Relaxed structures: InGaTe2

In InGaTe2, one In atom in 8 was replaced by Ca, Y or Rh. All runs used one cell of 32 atoms, in which the atoms and the lattice relaxed.

InGaTe2 (I4/mcm), relaxed in r2SCAN+rVV10:
{"group": "I4/mcm", "cell": {"a": 8.42, "c": 6.737}, "sites": [["Ga", "4b", 0, 0.5, 0.25], ["In", "4a", 0, 0, 0.25], ["Te", "8h", 0.1715, 0.3285, 0]]}

InGaTe2 (I4/mcm), relaxed in LC-ωPBE:
{"group": "I4/mcm", "cell": {"a": 8.409, "c": 6.771}, "sites": [["Ga", "4b", 0, 0.5, 0.25], ["In", "4a", 0, 0, 0.25], ["Te", "8h", 0.166, 0.334, 0]]}

Ca substituting for In in InGaTe2 (I4/mcm), 1 in 8, relaxed in r2SCAN:
{"group": "I422", "cell": {"a": 11.999, "c": 13.57}, "sites": [["Ca", "2b", 0, 0, 0.5], ["Ga", "8g", 0.2489, 0.2489, 0], ["Ga", "8j", 0.2466, 0.2534, 0.75], ["In", "2a", 0, 0, 0], ["In", "4c", 0, 0.5, 0], ["In", "4d", 0, 0.5, 0.25], ["In", "4e", 0, 0, 0.2309], ["Te", "16k", 0.078, 0.2519, 0.8761], ["Te", "16k", 0.0807, 0.243, 0.3755]]}

Ca substituting for In in InGaTe2 (I4/mcm), 1 in 8, relaxed in PBEsol:
{"group": "I422", "cell": {"a": 11.609, "c": 13.459}, "sites": [["Ca", "2b", 0, 0, 0.5], ["Ga", "8g", 0.2479, 0.2479, 0], ["Ga", "8j", 0.2473, 0.2527, 0.75], ["In", "2a", 0, 0, 0], ["In", "4c", 0, 0.5, 0], ["In", "4d", 0, 0.5, 0.25], ["In", "4e", 0, 0, 0.238], ["Te", "16k", 0.0704, 0.2508, 0.8759], ["Te", "16k", 0.0733, 0.2445, 0.3769]]}

Ca substituting for In in InGaTe2 (I4/mcm), 1 in 8, relaxed in r2SCAN+rVV10:
{"group": "I422", "cell": {"a": 11.839, "c": 13.493}, "sites": [["Ca", "2b", 0, 0, 0.5], ["Ga", "8g", 0.2485, 0.2485, 0], ["Ga", "8j", 0.2468, 0.2532, 0.75], ["In", "2a", 0, 0, 0], ["In", "4c", 0, 0.5, 0], ["In", "4d", 0, 0.5, 0.25], ["In", "4e", 0, 0, 0.2323], ["Te", "16k", 0.0753, 0.2518, 0.8759], ["Te", "16k", 0.0783, 0.2434, 0.3757]]}

Ca substituting for In in InGaTe2 (I4/mcm), 1 in 8, relaxed in HSE06:
{"group": "I422", "cell": {"a": 11.991, "c": 13.52}, "sites": [["Ca", "2b", 0, 0, 0.5], ["Ga", "8g", 0.2484, 0.2484, 0], ["Ga", "8j", 0.2464, 0.2536, 0.75], ["In", "2a", 0, 0, 0], ["In", "4c", 0, 0.5, 0], ["In", "4d", 0, 0.5, 0.25], ["In", "4e", 0, 0, 0.2315], ["Te", "16k", 0.0776, 0.2515, 0.8759], ["Te", "16k", 0.081, 0.243, 0.3756]]}

Y substituting for In in InGaTe2 (I4/mcm), 1 in 8, relaxed in r2SCAN:
{"group": "I422", "cell": {"a": 11.85, "c": 13.657}, "sites": [["Ga", "8g", 0.2474, 0.2474, 0], ["Ga", "8j", 0.2451, 0.2549, 0.75], ["In", "2a", 0, 0, 0], ["In", "4c", 0, 0.5, 0], ["In", "4d", 0, 0.5, 0.25], ["In", "4e", 0, 0, 0.2305], ["Te", "16k", 0.0741, 0.2524, 0.8773], ["Te", "16k", 0.0776, 0.2377, 0.3794], ["Y", "2b", 0, 0, 0.5]]}

Y substituting for In in InGaTe2 (I4/mcm), 1 in 8, relaxed in PBEsol:
{"group": "I422", "cell": {"a": 11.482, "c": 13.547}, "sites": [["Ga", "8g", 0.2446, 0.2446, 0], ["Ga", "8j", 0.2452, 0.2548, 0.75], ["In", "2a", 0, 0, 0], ["In", "4c", 0, 0.5, 0], ["In", "4d", 0, 0.5, 0.25], ["In", "4e", 0, 0, 0.2373], ["Te", "16k", 0.0655, 0.2511, 0.8758], ["Te", "16k", 0.072, 0.2398, 0.3803], ["Y", "2b", 0, 0, 0.5]]}

Y substituting for In in InGaTe2 (I4/mcm), 1 in 8, relaxed in r2SCAN+rVV10:
{"group": "I422", "cell": {"a": 11.698, "c": 13.591}, "sites": [["Ga", "8g", 0.2463, 0.2463, 0], ["Ga", "8j", 0.2452, 0.2548, 0.75], ["In", "2a", 0, 0, 0], ["In", "4c", 0, 0.5, 0], ["In", "4d", 0, 0.5, 0.25], ["In", "4e", 0, 0, 0.2322], ["Te", "16k", 0.0712, 0.252, 0.8766], ["Te", "16k", 0.0759, 0.239, 0.3796], ["Y", "2b", 0, 0, 0.5]]}

Y substituting for In in InGaTe2 (I4/mcm), 1 in 8, relaxed in HSE06:
{"group": "I422", "cell": {"a": 11.83, "c": 13.601}, "sites": [["Ga", "8g", 0.2472, 0.2472, 0], ["Ga", "8j", 0.2452, 0.2548, 0.75], ["In", "2a", 0, 0, 0], ["In", "4c", 0, 0.5, 0], ["In", "4d", 0, 0.5, 0.25], ["In", "4e", 0, 0, 0.2308], ["Te", "16k", 0.0739, 0.2519, 0.8773], ["Te", "16k", 0.0772, 0.2373, 0.3797], ["Y", "2b", 0, 0, 0.5]]}

Rh substituting for In in InGaTe2 (I4/mcm), 1 in 8, spin-polarized, relaxed in r2SCAN (doubtful: the cell's symmetry or starting geometry may have kept it from a lower structure):
{"group": "I422", "cell": {"a": 11.875, "c": 13.564}, "sites": [["Ga", "8g", 0.2476, 0.2476, 0.5], ["Ga", "8j", 0.25, 0.25, 0.75], ["In", "2a", 0, 0, 0], ["In", "4c", 0, 0.5, 0], ["In", "4d", 0, 0.5, 0.25], ["In", "4e", 0, 0, 0.2547], ["Rh", "2b", 0, 0, 0.5], ["Te", "16k", 0.076, 0.2381, 0.3762], ["Te", "16k", 0.0803, 0.2518, 0.8769]]}

Rh substituting for In in InGaTe2 (I4/mcm), 1 in 8, spin-polarized, relaxed in PBEsol (doubtful):
{"group": "I422", "cell": {"a": 11.355, "c": 13.421}, "sites": [["Ga", "8g", 0.2496, 0.2496, 0], ["Ga", "8j", 0.2448, 0.2552, 0.25], ["In", "2a", 0, 0, 0], ["In", "4c", 0, 0.5, 0], ["In", "4d", 0, 0.5, 0.25], ["In", "4e", 0, 0, 0.2582], ["Rh", "2b", 0, 0, 0.5], ["Te", "16k", 0.0647, 0.2322, 0.382], ["Te", "16k", 0.0696, 0.2479, 0.8745]]}

Rh substituting for In in InGaTe2 (I4/mcm), 1 in 8, spin-polarized, relaxed in r2SCAN+rVV10 (doubtful: the cell's symmetry or starting geometry may have kept it from a lower structure):
{"group": "I422", "cell": {"a": 11.689, "c": 13.487}, "sites": [["Ga", "8g", 0.2485, 0.2485, 0.5], ["Ga", "8j", 0.2491, 0.2509, 0.25], ["In", "2a", 0, 0, 0], ["In", "4c", 0, 0.5, 0], ["In", "4d", 0, 0.5, 0.25], ["In", "4e", 0, 0, 0.2559], ["Rh", "2b", 0, 0, 0.5], ["Te", "16k", 0.0732, 0.2382, 0.3772], ["Te", "16k", 0.0771, 0.2508, 0.876]]}
